Relaxed structures: Sc3Pd2Ni

Films of Sc3Pd2Ni with (10-10) faces were cut to different thicknesses. Each has the bulk's composition, and bare surfaces. Indices refer to the conventional cell of the ordered crystal (P-3m1). On the cubic axes of the simpler crystal in which Ni and Pd aren't told apart, (10-10) is of the type {211}. The in-plane lattice was held at the bulk's, and all atoms relaxed.

Sc3Pd2Ni (P-3m1), relaxed in PBEsol:
{"group": "P-3m1", "cell": {"a": 4.56, "c": 11.164}, "sites": [["Ni", "2d", "1/3", "2/3", 0.8339], ["Pd", "1a", 0, 0, 0], ["Pd", "1b", 0, 0, 0.5], ["Pd", "2d", "1/3", "2/3", 0.3324], ["Sc", "2c", 0, 0, 0.2444], ["Sc", "2d", "1/3", "2/3", 0.0825], ["Sc", "2d", "1/3", "2/3", 0.5887]]}

Sc3Pd2Ni (P-3m1), relaxed in r2SCAN+rVV10:
{"group": "P-3m1", "cell": {"a": 4.58, "c": 11.218}, "sites": [["Ni", "2d", "1/3", "2/3", 0.8337], ["Pd", "1a", 0, 0, 0], ["Pd", "1b", 0, 0, 0.5], ["Pd", "2d", "1/3", "2/3", 0.3316], ["Sc", "2c", 0, 0, 0.2444], ["Sc", "2d", "1/3", "2/3", 0.0824], ["Sc", "2d", "1/3", "2/3", 0.5886]]}

The (10-10) surface of Sc3Pd2Ni (P-3m1), 3.9 Å film, relaxed in r2SCAN:
12
Lattice="4.597 0 0 0 11.2589 0 0 0 15.6329" pbc="T T F"
Sc 0 0.017 6.3
Pd 0 4.168 6.477
Sc 0 6.868 6.691
Sc 2.299 2.787 7.191
Pd 2.299 0 7.816
Pd 2.299 5.629 7.816
Ni 0 9.356 7.779
Ni 0 1.902 7.853
Sc 2.299 8.472 8.442
Sc 0 4.391 8.941
Pd 0 7.09 9.155
Sc 0 11.242 9.333

The (10-10) surface of Sc3Pd2Ni (P-3m1), 3.9 Å film, relaxed in PBEsol (doubtful: this method may have relaxed the cell to another structure than the given one):
12
Lattice="4.5601 0 0 0 11.164 0 0 0 15.6329" pbc="T T F"
Sc 0 0.668 6.4
Sc 0 6.575 6.535
Pd 0 3.835 6.724
Ni 0 9.379 7.153
Sc 2.28 2.749 7.688
Pd 2.28 0 7.816
Pd 2.28 5.582 7.816
Sc 2.28 8.415 7.945
Ni 0 1.785 8.48
Pd 0 7.329 8.909
Sc 0 4.589 9.098
Sc 0 10.496 9.233

The (10-10) surface of Sc3Pd2Ni (P-3m1), 3.9 Å film, relaxed in r2SCAN+rVV10:
12
Lattice="4.5801 0 0 0 11.2178 0 0 0 15.6329" pbc="T T F"
Sc 0 0.016 6.295
Pd 0 4.161 6.481
Sc 0 6.851 6.685
Sc 2.29 2.778 7.177
Pd 2.29 0 7.816
Pd 2.29 5.609 7.816
Ni 0 9.323 7.782
Ni 0 1.895 7.851
Sc 2.29 8.44 8.456
Sc 0 4.367 8.948
Pd 0 7.057 9.152
Sc 0 11.202 9.338

The (10-10) surface of Sc3Pd2Ni (P-3m1), 7.9 Å film, relaxed in r2SCAN:
24
Lattice="4.597 0 0 0 11.2589 0 0 0 19.5821" pbc="T T F"
Sc 0 0.717 6.53
Sc 0 6.538 6.516
Pd 0 3.656 6.727
Ni 0 9.267 6.94
Sc 2.299 2.806 7.743
Pd 2.299 0.02 7.825
Pd 2.299 5.694 7.821
Sc 2.299 8.532 7.763
Ni 0 1.754 8.929
Pd 0 7.442 9.107
Sc 0 4.6 9.16
Sc 0 10.275 9.225
Sc 2.299 0.983 10.357
Sc 2.299 6.659 10.422
Pd 2.299 3.817 10.475
Ni 2.299 9.505 10.654
Sc 0 2.727 11.819
Pd 0 5.565 11.761
Sc 0 8.453 11.839
Pd 0 11.239 11.757
Ni 2.299 1.992 12.642
Pd 2.299 7.603 12.856
Sc 2.299 4.721 13.066
Sc 2.299 10.542 13.052

The (10-10) surface of Sc3Pd2Ni (P-3m1), 7.9 Å film, relaxed in PBEsol:
24
Lattice="4.5601 0 0 0 11.164 0 0 0 19.5821" pbc="T T F"
Sc 0 0.724 6.546
Sc 0 6.475 6.529
Pd 0 3.635 6.756
Ni 0 9.203 6.965
Pd 2.28 0.006 7.829
Sc 2.28 2.775 7.77
Pd 2.28 5.628 7.828
Sc 2.28 8.449 7.788
Ni 0 1.727 8.927
Pd 0 7.363 9.089
Sc 0 4.562 9.167
Sc 0 10.192 9.23
Sc 2.28 0.972 10.352
Sc 2.28 6.602 10.415
Pd 2.28 3.801 10.493
Ni 2.28 9.437 10.656
Sc 0 2.715 11.794
Pd 0 5.536 11.754
Sc 0 8.389 11.812
Pd 0 11.158 11.753
Ni 2.28 1.961 12.617
Pd 2.28 7.529 12.826
Sc 2.28 10.44 13.036
Sc 2.28 4.689 13.053

The (10-10) surface of Sc3Pd2Ni (P-3m1), 7.9 Å film, relaxed in r2SCAN+rVV10:
24
Lattice="4.5801 0 0 0 11.2178 0 0 0 19.5821" pbc="T T F"
Sc 0 0.714 6.529
Sc 0 6.512 6.512
Pd 0 3.642 6.734
Ni 0 9.233 6.942
Sc 2.29 2.794 7.747
Pd 2.29 0.019 7.836
Pd 2.29 5.669 7.832
Sc 2.29 8.498 7.764
Ni 0 1.754 8.942
Pd 0 7.417 9.111
Sc 0 4.584 9.161
Sc 0 10.237 9.225
Sc 2.29 0.98 10.357
Sc 2.29 6.634 10.421
Pd 2.29 3.8 10.471
Ni 2.29 9.464 10.64
Pd 0 11.199 11.746
Sc 0 2.72 11.818
Pd 0 5.549 11.751
Sc 0 8.424 11.835
Ni 2.29 1.985 12.64
Pd 2.29 7.575 12.848
Sc 2.29 4.706 13.07
Sc 2.29 10.504 13.053

The (10-10) surface of Sc3Pd2Ni (P-3m1), 11.8 Å film, relaxed in r2SCAN:
36
Lattice="4.597 0 0 0 11.2589 0 0 0 23.5314" pbc="T T F"
Sc 0 0.699 6.54
Sc 0 6.538 6.503
Pd 0 3.615 6.709
Ni 0 9.241 6.899
Sc 2.299 2.769 7.749
Sc 2.299 8.516 7.742
Pd 2.299 5.685 7.825
Pd 2.299 0.019 7.876
Ni 0 1.734 8.979
Sc 0 4.589 9.113
Pd 0 7.429 9.105
Sc 0 10.258 9.186
Sc 2.299 0.915 10.426
Pd 2.299 3.696 10.435
Sc 2.299 6.602 10.424
Ni 2.299 9.327 10.5
Sc 0 2.767 11.744
Pd 0 0 11.766
Pd 0 5.629 11.766
Sc 0 8.491 11.787
Ni 2.299 1.932 13.031
Sc 2.299 4.657 13.107
Pd 2.299 7.563 13.096
Sc 2.299 10.343 13.106
Sc 0 1.001 14.345
Pd 0 3.83 14.426
Sc 0 6.67 14.419
Ni 0 9.525 14.553
Pd 2.299 5.574 15.706
Pd 2.299 11.24 15.656
Sc 2.299 2.743 15.789
Sc 2.299 8.49 15.782
Ni 0 2.018 16.633
Pd 0 7.644 16.823
Sc 0 4.721 17.029
Sc 0 10.56 16.992

The (10-10) surface of Sc3Pd2Ni (P-3m1), 11.8 Å film, relaxed in PBEsol:
36
Lattice="4.5601 0 0 0 11.164 0 0 0 23.5314" pbc="T T F"
Sc 0 6.474 6.535
Sc 0 0.709 6.575
Pd 0 3.598 6.751
Ni 0 9.177 6.938
Sc 2.28 2.746 7.784
Sc 2.28 8.437 7.778
Pd 2.28 0.012 7.899
Pd 2.28 5.627 7.853
Ni 0 1.717 9.002
Sc 0 4.55 9.137
Pd 0 7.358 9.113
Sc 0 10.173 9.204
Sc 2.28 0.909 10.436
Sc 2.28 6.547 10.434
Pd 2.28 3.681 10.455
Ni 2.28 9.256 10.509
Sc 0 2.743 11.749
Pd 0 0 11.766
Pd 0 5.582 11.766
Sc 0 8.42 11.783
Ni 2.28 1.908 13.023
Sc 2.28 4.617 13.097
Pd 2.28 7.483 13.077
Sc 2.28 10.255 13.095
Sc 0 0.991 14.327
Pd 0 3.806 14.418
Sc 0 6.614 14.395
Ni 0 9.447 14.53
Pd 2.28 11.152 15.632
Pd 2.28 5.537 15.678
Sc 2.28 8.418 15.748
Sc 2.28 2.727 15.753
Ni 0 1.987 16.593
Pd 0 7.566 16.781
Sc 0 4.69 16.997
Sc 0 10.455 16.957

The (10-10) surface of Sc3Pd2Ni (P-3m1), 11.8 Å film, relaxed in r2SCAN+rVV10:
36
Lattice="4.5801 0 0 0 11.2178 0 0 0 23.5314" pbc="T T F"
Sc 0 0.698 6.543
Sc 0 6.51 6.505
Pd 0 3.606 6.724
Ni 0 9.211 6.913
Sc 2.29 2.758 7.76
Pd 2.29 5.66 7.842
Sc 2.29 8.482 7.753
Pd 2.29 0.016 7.89
Ni 0 1.733 8.995
Sc 0 4.574 9.123
Pd 0 7.402 9.114
Sc 0 10.222 9.195
Sc 2.29 0.913 10.431
Pd 2.29 3.685 10.439
Sc 2.29 6.579 10.431
Ni 2.29 9.295 10.5
Sc 0 2.757 11.744
Pd 0 0 11.766
Pd 0 5.609 11.766
Sc 0 8.461 11.787
Ni 2.29 1.923 13.031
Sc 2.29 4.639 13.101
Pd 2.29 7.532 13.092
Sc 2.29 10.305 13.1
Sc 0 0.996 14.337
Pd 0 3.815 14.417
Sc 0 6.644 14.409
Ni 0 9.485 14.537
Pd 2.29 11.202 15.642
Pd 2.29 5.558 15.69
Sc 2.29 2.736 15.779
Sc 2.29 8.46 15.772
Ni 0 2.007 16.619
Pd 0 7.612 16.807
Sc 0 4.707 17.027
Sc 0 10.52 16.988
